Relaxed structures: NaLiTeO4

A uniaxial stress strained NaLiTeO4 along [110]. Positive strain is tensile. The atoms and the rest of the lattice relaxed, so that the only stress is the imposed one.

NaLiTeO4 (I-4), relaxed in PBEsol+D3(BJ) (GPAW) (doubtful: it relaxed to a cell whose proportions differ from the given one's by over 8%):
{"group": "I-4", "cell": {"a": 5.461, "c": 7.272}, "sites": [["Li", "2b", 0, 0, 0.5], ["Na", "2a", 0, 0, 0], ["O", "8g", 0.1742, 0.2793, 0.6148], ["Te", "2d", 0, 0.5, 0.75]]}

NaLiTeO4 (I-4), relaxed in B3LYP (our DFT code):
{"group": "I-4", "cell": {"a": 5.337, "c": 8.274}, "sites": [["Li", "2b", 0, 0, 0.5], ["Na", "2a", 0, 0, 0], ["O", "8g", 0.1686, 0.2785, 0.622], ["Te", "2d", 0, 0.5, 0.75]]}

NaLiTeO4 (I-4), +0.8% uniaxial strain along [110], relaxed in HSE06 (our DFT code):
{"group": "C2", "cell": {"a": 7.56, "b": 8.054, "c": 5.363, "beta": 134.76}, "sites": [["Li", "2a", 0, 0.4999, 0], ["Na", "2a", 0, 0.999, 0], ["O", "4c", 0.1681, 0.3792, 0.4476], ["O", "4c", 0.2194, 0.1214, 0.8866], ["Te", "2b", 0, 0.25, 0.5]]}

NaLiTeO4 (I-4), +0.8% uniaxial strain along [110], relaxed in PBEsol (our DFT code):
{"group": "C2", "cell": {"a": 7.635, "b": 7.801, "c": 5.418, "beta": 134.73}, "sites": [["Li", "2a", 0, 0.4998, 0], ["Na", "2a", 0, 0.9986, 0], ["O", "4c", 0.1706, 0.3823, 0.4482], ["O", "4c", 0.2212, 0.1185, 0.8909], ["Te", "2b", 0, 0.25, 0.5]]}

NaLiTeO4 (I-4), +0.8% uniaxial strain along [110], relaxed in r2SCAN (our DFT code):
{"group": "C2", "cell": {"a": 7.622, "b": 7.71, "c": 5.408, "beta": 134.73}, "sites": [["Li", "2a", 0, 0.4998, 0], ["Na", "2a", 0, 0.9985, 0], ["O", "4c", 0.1706, 0.3826, 0.4489], ["O", "4c", 0.2205, 0.1182, 0.8903], ["Te", "2b", 0, 0.25, 0.5]]}

NaLiTeO4 (I-4), +0.8% uniaxial strain along [110], relaxed in PBEsol+D3(BJ) (GPAW):
{"group": "C2", "cell": {"a": 7.706, "b": 7.225, "c": 5.47, "beta": 134.66}, "sites": [["Li", "2a", 0, 0.4995, 0], ["Na", "2a", 0, 0.9974, 0], ["O", "4c", 0.1744, 0.3866, 0.4534], ["O", "4c", 0.2196, 0.115, 0.8931], ["Te", "2b", 0, 0.2501, 0.5]]}

NaLiTeO4 (I-4), +0.8% uniaxial strain along [110], relaxed in B3LYP (our DFT code):
{"group": "C2", "cell": {"a": 7.553, "b": 8.216, "c": 5.358, "beta": 134.76}, "sites": [["Li", "2a", 0, 0.5, 0], ["Na", "2a", 0, 0.9992, 0], ["O", "4c", 0.1686, 0.3788, 0.4471], ["O", "4c", 0.2203, 0.1217, 0.888], ["Te", "2b", 0, 0.25, 0.5]]}

NaLiTeO4 (I-4), +1.6% uniaxial strain along [110], relaxed in HSE06 (our DFT code) (doubtful: two programs disagree under PBEsol):
{"group": "C2", "cell": {"a": 7.562, "b": 7.995, "c": 5.384, "beta": 134.52}, "sites": [["Li", "2a", 0, 0.4998, 0], ["Na", "2a", 0, 0.9981, 0], ["O", "4c", 0.1682, 0.38, 0.4477], ["O", "4c", 0.2183, 0.1211, 0.8846], ["Te", "2b", 0, 0.25, 0.5]]}

NaLiTeO4 (I-4), +1.6% uniaxial strain along [110], relaxed in PBEsol+D3(BJ) (GPAW):
{"group": "C2", "cell": {"a": 7.679, "b": 7.182, "c": 5.478, "beta": 134.28}, "sites": [["Li", "2a", 0, 0.4988, 0], ["Na", "2a", 0, 0.9942, 0], ["O", "4c", 0.1747, 0.388, 0.4534], ["O", "4c", 0.2186, 0.1154, 0.8915], ["Te", "2b", 0, 0.2501, 0.5]]}

NaLiTeO4 (I-4), +1.6% uniaxial strain along [110], relaxed in B3LYP (our DFT code):
{"group": "C2", "cell": {"a": 7.556, "b": 8.159, "c": 5.379, "beta": 134.53}, "sites": [["Li", "2a", 0, 0.4999, 0], ["Na", "2a", 0, 0.9983, 0], ["O", "4c", 0.1686, 0.3795, 0.4472], ["O", "4c", 0.2192, 0.1214, 0.886], ["Te", "2b", 0, 0.2499, 0.5]]}

NaLiTeO4 (I-4), +2.4% uniaxial strain along [110], relaxed in HSE06 (our DFT code) (doubtful: two programs disagree under PBEsol):
{"group": "C2", "cell": {"a": 7.564, "b": 7.938, "c": 5.405, "beta": 134.29}, "sites": [["Li", "2a", 0, 0.4996, 0], ["Na", "2a", 0, 0.9971, 0], ["O", "4c", 0.1683, 0.3808, 0.4478], ["O", "4c", 0.2172, 0.1208, 0.8827], ["Te", "2b", 0, 0.2499, 0.5]]}

NaLiTeO4 (I-4), +2.4% uniaxial strain along [110], relaxed in PBEsol (our DFT code) (doubtful: two programs disagree under PBEsol):
{"group": "C2", "cell": {"a": 7.628, "b": 7.684, "c": 5.454, "beta": 134.21}, "sites": [["Li", "2a", 0, 0.4992, 0], ["Na", "2a", 0, 0.9959, 0], ["O", "4c", 0.1709, 0.3843, 0.4483], ["O", "4c", 0.2191, 0.1182, 0.8872], ["Te", "2b", 0, 0.25, 0.5]]}

NaLiTeO4 (I-4), +2.4% uniaxial strain along [110], relaxed in r2SCAN (our DFT code) (doubtful: two programs disagree under PBEsol):
{"group": "C2", "cell": {"a": 7.615, "b": 7.59, "c": 5.444, "beta": 134.2}, "sites": [["Li", "2a", 0, 0.4992, 0], ["Na", "2a", 0, 0.9953, 0], ["O", "4c", 0.1709, 0.3848, 0.4491], ["O", "4c", 0.2185, 0.1179, 0.8867], ["Te", "2b", 0, 0.25, 0.5]]}

NaLiTeO4 (I-4), +2.4% uniaxial strain along [110], relaxed in PBEsol+D3(BJ) (GPAW):
{"group": "C2", "cell": {"a": 7.652, "b": 7.136, "c": 5.486, "beta": 133.91}, "sites": [["Li", "2a", 0, 0.4979, 0], ["Na", "2a", 0, 0.9911, 0], ["O", "4c", 0.1751, 0.3895, 0.4534], ["O", "4c", 0.2177, 0.1159, 0.89], ["Te", "2b", 0, 0.2502, 0.5]]}

NaLiTeO4 (I-4), +2.4% uniaxial strain along [110], relaxed in B3LYP (our DFT code):
{"group": "C2", "cell": {"a": 7.559, "b": 8.103, "c": 5.4, "beta": 134.31}, "sites": [["Li", "2a", 0, 0.4998, 0], ["Na", "2a", 0, 0.9975, 0], ["O", "4c", 0.1686, 0.3803, 0.4472], ["O", "4c", 0.2182, 0.1211, 0.8841], ["Te", "2b", 0, 0.2499, 0.5]]}

NaLiTeO4 (I-4), +2.4% uniaxial strain along [110], other dimensions held, relaxed in HSE06 (our DFT code):
{"group": "C2", "cell": {"a": 7.557, "b": 8.11, "c": 5.408, "beta": 134.32}, "sites": [["Li", "2a", 0, 0.4996, 0], ["Na", "2a", 0, 0.9979, 0], ["O", "4c", 0.1673, 0.3793, 0.4474], ["O", "4c", 0.2167, 0.122, 0.8808], ["Te", "2b", 0, 0.2499, 0.5]]}

NaLiTeO4 (I-4), +2.4% uniaxial strain along [110], other dimensions held, relaxed in PBEsol (our DFT code):
{"group": "C2", "cell": {"a": 7.636, "b": 7.861, "c": 5.465, "beta": 134.32}, "sites": [["Li", "2a", 0, 0.4992, 0], ["Na", "2a", 0, 0.9973, 0], ["O", "4c", 0.1695, 0.3826, 0.448], ["O", "4c", 0.2184, 0.1192, 0.8849], ["Te", "2b", 0, 0.2499, 0.5]]}

NaLiTeO4 (I-4), +2.4% uniaxial strain along [110], other dimensions held, relaxed in r2SCAN (our DFT code):
{"group": "C2", "cell": {"a": 7.622, "b": 7.773, "c": 5.455, "beta": 134.32}, "sites": [["Li", "2a", 0, 0.4991, 0], ["Na", "2a", 0, 0.9969, 0], ["O", "4c", 0.1695, 0.3831, 0.4488], ["O", "4c", 0.2178, 0.119, 0.8844], ["Te", "2b", 0, 0.2499, 0.5]]}

NaLiTeO4 (I-4), +2.4% uniaxial strain along [110], other dimensions held, relaxed in PBEsol+D3(BJ) (GPAW) (doubtful: it relaxed to a cell whose proportions differ from the given one's by over 8%):
{"group": "C2", "cell": {"a": 7.719, "b": 7.278, "c": 5.524, "beta": 134.32}, "sites": [["Li", "2a", 0, 0.5018, 0], ["Na", "2a", 0, 0.0045, 0], ["O", "4c", 0.1702, 0.3844, 0.887], ["O", "4c", 0.2195, 0.1124, 0.5467], ["Te", "2b", 0, 0.2499, 0.5]]}

NaLiTeO4 (I-4), +2.4% uniaxial strain along [110], other dimensions held, relaxed in B3LYP (our DFT code):
{"group": "C2", "cell": {"a": 7.548, "b": 8.274, "c": 5.401, "beta": 134.32}, "sites": [["Li", "2a", 0, 0.4997, 0], ["Na", "2a", 0, 0.9981, 0], ["O", "4c", 0.1679, 0.3789, 0.447], ["O", "4c", 0.2176, 0.1223, 0.8823], ["Te", "2b", 0, 0.2498, 0.5]]}
